Relaxed structures: LaPdGa

The amount of Pt in LaPdGa was varied, by putting it in place of one Pd atom in cells of 54, 36 and 18 atoms. In each cell the atoms and the lattice relaxed.

LaPdGa (P-6m2), relaxed in PBEsol (our DFT code):
{"group": "P-6m2", "cell": {"a": 4.458, "c": 3.836}, "sites": [["Ga", "1f", "2/3", "1/3", 0.5], ["La", "1a", 0, 0, 0], ["Pd", "1d", "1/3", "2/3", 0.5]]}

LaPdGa (P-6m2), relaxed in LDA (VASP):
{"group": "P-6m2", "cell": {"a": 4.421, "c": 3.788}, "sites": [["Ga", "1f", "2/3", "1/3", 0.5], ["La", "1a", 0, 0, 0], ["Pd", "1d", "1/3", "2/3", 0.5]]}

LaPdGa (P-6m2), relaxed in rMS-RPBEl (VASP):
{"group": "P-6m2", "cell": {"a": 4.48, "c": 3.934}, "sites": [["Ga", "1f", "2/3", "1/3", 0.5], ["La", "1a", 0, 0, 0], ["Pd", "1d", "1/3", "2/3", 0.5]]}

LaPdGa (P-6m2), relaxed in HSE06 (our DFT code):
{"group": "P-6m2", "cell": {"a": 4.496, "c": 3.954}, "sites": [["Ga", "1f", "2/3", "1/3", 0.5], ["La", "1a", 0, 0, 0], ["Pd", "1d", "1/3", "2/3", 0.5]]}

LaPdGa (P-6m2), relaxed in WC (SIESTA):
{"group": "P-6m2", "cell": {"a": 4.48, "c": 3.83}, "sites": [["Ga", "1f", "2/3", "1/3", 0.5], ["La", "1a", 0, 0, 0], ["Pd", "1d", "1/3", "2/3", 0.5]]}

Pt substituting for Pd in LaPdGa (P-6m2), 5.56% Pt, relaxed in r2SCAN (our DFT code):
{"group": "R3m", "cell": {"a": 13.406, "c": 23.961}, "sites": [["Ga", "9b", 0.2219, 0.4438, 0.9719], ["Ga", "9b", 0.222, 0.4439, 0.8064], ["Ga", "9b", 0.222, 0.111, 0.6391], ["Ga", "9b", 0.222, 0.111, 0.9722], ["Ga", "9b", 0.222, 0.4441, 0.4716], ["Ga", "9b", 0.2221, 0.4442, 0.1387], ["La", "9b", 0.11, 0.22, 0.8892], ["La", "9b", 0.1102, 0.2205, 0.0554], ["La", "9b", 0.1106, 0.5553, 0.3889], ["La", "9b", 0.1108, 0.2216, 0.3887], ["La", "9b", 0.1109, 0.5554, 0.2221], ["La", "9b", 0.111, 0.5555, 0.8891], ["Pd", "3a", 0, 0, 0.1394], ["Pd", "3a", 0, 0, 0.3054], ["Pd", "3a", 0, 0, 0.4722], ["Pd", "3a", 0, 0, 0.6388], ["Pd", "3a", 0, 0, 0.8052], ["Pd", "18c", 0, 0.3333, 0.4722], ["Pd", "18c", 0.0001, 0.3336, 0.3056], ["Pt", "3a", 0, 0, 0.9723]]}

Pt substituting for Pd in LaPdGa (P-6m2), 5.56% Pt, relaxed in PBEsol (our DFT code):
{"group": "R3m", "cell": {"a": 13.355, "c": 23.142}, "sites": [["Ga", "9b", 0.2219, 0.1109, 0.6392], ["Ga", "9b", 0.2219, 0.4438, 0.972], ["Ga", "9b", 0.2219, 0.4439, 0.8065], ["Ga", "9b", 0.222, 0.4439, 0.6389], ["Ga", "9b", 0.222, 0.4441, 0.1385], ["Ga", "9b", 0.2221, 0.4441, 0.4717], ["La", "9b", 0.11, 0.22, 0.8893], ["La", "9b", 0.1101, 0.2202, 0.0554], ["La", "9b", 0.1108, 0.5554, 0.3889], ["La", "9b", 0.1108, 0.5554, 0.8891], ["La", "9b", 0.1109, 0.2218, 0.3886], ["La", "9b", 0.1111, 0.2222, 0.5554], ["Pd", "3a", 0, 0, 0.1393], ["Pd", "3a", 0, 0, 0.3055], ["Pd", "3a", 0, 0, 0.4721], ["Pd", "3a", 0, 0, 0.6387], ["Pd", "3a", 0, 0, 0.8053], ["Pd", "18c", 0, 0.3333, 0.4722], ["Pd", "18c", 0.0003, 0.3336, 0.3055], ["Pt", "3a", 0, 0, 0.9723]]}

Pt substituting for Pd in LaPdGa (P-6m2), 5.56% Pt, relaxed in HSE06 (our DFT code):
{"group": "R3m", "cell": {"a": 13.49, "c": 23.725}, "sites": [["Ga", "9b", 0.2217, 0.1108, 0.9723], ["Ga", "9b", 0.2218, 0.4436, 0.9719], ["Ga", "9b", 0.2218, 0.4437, 0.8065], ["Ga", "9b", 0.222, 0.444, 0.4714], ["Ga", "9b", 0.222, 0.444, 0.1387], ["Ga", "9b", 0.222, 0.111, 0.6392], ["La", "9b", 0.1097, 0.2194, 0.8893], ["La", "9b", 0.11, 0.2201, 0.0554], ["La", "9b", 0.1107, 0.2213, 0.3886], ["La", "9b", 0.1107, 0.5553, 0.3888], ["La", "9b", 0.1109, 0.5554, 0.2222], ["La", "9b", 0.1111, 0.2222, 0.2224], ["Pd", "3a", 0, 0, 0.1391], ["Pd", "3a", 0, 0, 0.3055], ["Pd", "3a", 0, 0, 0.4722], ["Pd", "3a", 0, 0, 0.6386], ["Pd", "3a", 0, 0, 0.8053], ["Pd", "18c", 0, 0.3333, 0.4722], ["Pd", "18c", 0.0001, 0.3337, 0.3056], ["Pt", "3a", 0, 0, 0.9724]]}

Pt substituting for Pd in LaPdGa (P-6m2), 8.33% Pt, relaxed in r2SCAN (our DFT code):
{"group": "P-6m2", "cell": {"a": 8.933, "c": 11.994}, "sites": [["Ga", "1e", "2/3", "1/3", 0], ["Ga", "2i", "2/3", "1/3", 0.3315], ["Ga", "3j", 0.1665, 0.3329, 0], ["Ga", "6n", 0.1668, 0.3336, 0.3345], ["La", "1d", "1/3", "2/3", 0.5], ["La", "2h", "1/3", "2/3", 0.1665], ["La", "3k", 0.3343, 0.1671, 0.5], ["La", "6n", 0.3306, 0.1653, 0.1661], ["Pd", "2g", 0, 0, 0.3337], ["Pd", "3j", 0.0001, 0.5, 0], ["Pd", "6n", 0.5001, 0.0001, 0.3329], ["Pt", "1a", 0, 0, 0]]}

Pt substituting for Pd in LaPdGa (P-6m2), 8.33% Pt, relaxed in PBEsol (our DFT code):
{"group": "P-6m2", "cell": {"a": 8.908, "c": 11.532}, "sites": [["Ga", "1e", "2/3", "1/3", 0], ["Ga", "2i", "2/3", "1/3", 0.3299], ["Ga", "3j", 0.167, 0.3341, 0], ["Ga", "6n", 0.1667, 0.3335, 0.3351], ["La", "1d", "1/3", "2/3", 0.5], ["La", "2h", "1/3", "2/3", 0.167], ["La", "3k", 0.3358, 0.1679, 0.5], ["La", "6n", 0.3299, 0.1649, 0.1659], ["Pd", "2g", 0, 0, 0.3341], ["Pd", "3j", 0.5, 0.0001, 0], ["Pd", "6n", 0.5001, 0.0002, 0.3326], ["Pt", "1a", 0, 0, 0]]}

Pt substituting for Pd in LaPdGa (P-6m2), 8.33% Pt, relaxed in HSE06 (our DFT code):
{"group": "P-6m2", "cell": {"a": 8.98, "c": 11.905}, "sites": [["Ga", "1e", "2/3", "1/3", 0], ["Ga", "2i", "2/3", "1/3", 0.3312], ["Ga", "3j", 0.1659, 0.3317, 0], ["Ga", "6n", 0.1669, 0.3338, 0.3349], ["La", "1d", "1/3", "2/3", 0.5], ["La", "2h", "1/3", "2/3", 0.1661], ["La", "3k", 0.3344, 0.1672, 0.5], ["La", "6n", 0.3303, 0.1652, 0.1661], ["Pd", "2g", 0, 0, 0.3328], ["Pd", "3j", 0.0006, 0.5003, 0], ["Pd", "6n", 0.5001, 0.0002, 0.3327], ["Pt", "1a", 0, 0, 0]]}

Pt substituting for Pd in LaPdGa (P-6m2), 16.7% Pt, relaxed in r2SCAN (our DFT code):
{"group": "P-62m", "cell": {"a": 7.74, "c": 7.974}, "sites": [["Ga", "3f", 0, 0.6665, 0], ["Ga", "3g", 0, 0.6649, 0.5], ["La", "6i", 0, 0.3307, 0.2486], ["Pd", "1b", 0, 0, 0.5], ["Pd", "2c", "1/3", "2/3", 0], ["Pd", "2d", "1/3", "2/3", 0.5], ["Pt", "1a", 0, 0, 0]]}

Pt substituting for Pd in LaPdGa (P-6m2), 16.7% Pt, relaxed in PBEsol (our DFT code):
{"group": "P-62m", "cell": {"a": 7.691, "c": 7.765}, "sites": [["Ga", "3f", 0, 0.6656, 0], ["Ga", "3g", 0, 0.6649, 0.5], ["La", "6i", 0, 0.3305, 0.2486], ["Pd", "1b", 0, 0, 0.5], ["Pd", "2c", "1/3", "2/3", 0], ["Pd", "2d", "1/3", "2/3", 0.5], ["Pt", "1a", 0, 0, 0]]}

Pt substituting for Pd in LaPdGa (P-6m2), 16.7% Pt, relaxed in LDA (VASP):
{"group": "P-62m", "cell": {"a": 7.623, "c": 7.692}, "sites": [["Ga", "3f", 0, 0.6652, 0], ["Ga", "3g", 0, 0.665, 0.5], ["La", "6i", 0, 0.3306, 0.2489], ["Pd", "1b", 0, 0, 0.5], ["Pd", "2c", "1/3", "2/3", 0], ["Pd", "2d", "1/3", "2/3", 0.5], ["Pt", "1a", 0, 0, 0]]}

Pt substituting for Pd in LaPdGa (P-6m2), 16.7% Pt, relaxed in rMS-RPBEl (VASP):
{"group": "P-62m", "cell": {"a": 7.749, "c": 7.885}, "sites": [["Ga", "3f", 0, 0.6662, 0], ["Ga", "3g", 0, 0.6649, 0.5], ["La", "6i", 0, 0.3303, 0.2482], ["Pd", "1b", 0, 0, 0.5], ["Pd", "2c", "1/3", "2/3", 0], ["Pd", "2d", "1/3", "2/3", 0.5], ["Pt", "1a", 0, 0, 0]]}

Pt substituting for Pd in LaPdGa (P-6m2), 16.7% Pt, relaxed in HSE06 (our DFT code):
{"group": "P-62m", "cell": {"a": 7.772, "c": 7.938}, "sites": [["Ga", "3f", 0, 0.667, 0], ["Ga", "3g", 0, 0.6644, 0.5], ["La", "6i", 0, 0.3302, 0.2481], ["Pd", "1b", 0, 0, 0.5], ["Pd", "2c", "1/3", "2/3", 0], ["Pd", "2d", "1/3", "2/3", 0.5], ["Pt", "1a", 0, 0, 0]]}

Pt substituting for Pd in LaPdGa (P-6m2), 16.7% Pt, relaxed in WC (SIESTA):
{"group": "P-62m", "cell": {"a": 7.731, "c": 7.741}, "sites": [["Ga", "3f", 0, 0.6648, 0], ["Ga", "3g", 0, 0.6645, 0.5], ["La", "6i", 0, 0.3299, 0.2488], ["Pd", "1b", 0, 0, 0.5], ["Pd", "2c", "1/3", "2/3", 0], ["Pd", "2d", "1/3", "2/3", 0.5], ["Pt", "1a", 0, 0, 0]]}
